Trigonal Al2BiSe from first principles

This crystal was built from In2BiTe (R-3m) by replacing Te by Se, then replacing In by Al.

The geometry is from PBEsol (our DFT code, 420 eV cutoff) under symmetry constraints. Values from the hybrid HSE06 (our DFT code), the machine-learned potential PET-MAD-S 1.6 and r2SCAN (VASP) follow a separate relaxation.

Computing times, on virtual CPUs of a shared AMD EPYC server
Method | k-points | One run
PBEsol (our DFT code) | 10×10×10 | 23 s on 1 CPU
r2SCAN (VASP) | 10×10×10 | not given
MS-B86bl (VASP) | 10×10×10 | not given
HSE06 (our DFT code) | 8×8×8 | 40 s on 4 CPUs
RPA@r2SCAN (VASP) | n/a | not given
PET-MAD-S 1.6 | n/a | under 1 s on 1 CPU
One run is the wall time to compute the 4-atom cell from scratch, at fixed geometry with those k-points, plus any analysis of its bands, orbitals and charges, which differs between methods. The RPA's time for a cell covers about twenty starts of its program, on the primitive cell and several k-meshes, which count as one run.

The Fermi velocity is from interpolated bands, which at times puts it 10 to 20% too low. HSE06 tends to make a metal's bands too wide and its moments too large, so a GGA is often nearer to measurement. The density of states is a broadened average over interpolated bands, and can be 20% or more from the value at the Fermi level itself.

The crystal is trigonal (R-3m). Its primitive cell in JSON:
{"lattice_angstrom": [[-1.9798, 3.4291, 0.0], [1.9798, 3.4291, 0.0], [-1.9798, -1.143, -6.6191]], "species": ["Al", "Al", "Se", "Bi"], "fractional": [[0.2446, 0.5108, 0.2662], [0.7554, 0.4892, 0.7338], [0.5, 0.0, 0.5], [0.0, 0.0, 0.0]]}

Property | PBEsol | HSE06 | PET-MAD-S 1.6 | r2SCAN
Formation energy (eV/atom) | −0.114 | −0.116 | −0.106 | −0.083
Volume per atom (Å³) | 22.47 | 22.68 | 22.83 | 22.93
Bulk modulus (GPa) | 63 | 63 | 65 | n/a
Density of states at E_F (states/eV per atom) | 0.34 | 0.29 | n/a | 0.32
Shear modulus (GPa) | 24 | 25 | 27 | n/a
Debye temperature from elasticity (K) | 232 | 237 | 245 | n/a
Highest phonon at Γ (cm⁻¹) | 253 | 257 | 274 | 250
Mean Fermi velocity (10⁵ m/s) | 9.3 | 11.2 | n/a | 9.7

It has no band gap in PBEsol. It has none in HSE06 either.

At 0 K, PBEsol finds no imaginary vibration at the zone centre, though PET-MAD-S 1.6 finds it unstable, with imaginary vibration in a supercell of 16 atoms (down to 31i cm⁻¹). The RPA's numerical error is about 5 meV per atom in a crystal with a clear gap and 15 in one without, or at times three times that, so it doesn't resolve smaller differences. In RPA@r2SCAN (VASP), at the PBEsol geometry and so with some strain energy, this crystal's formation energy from the elements is −0.179 eV/atom.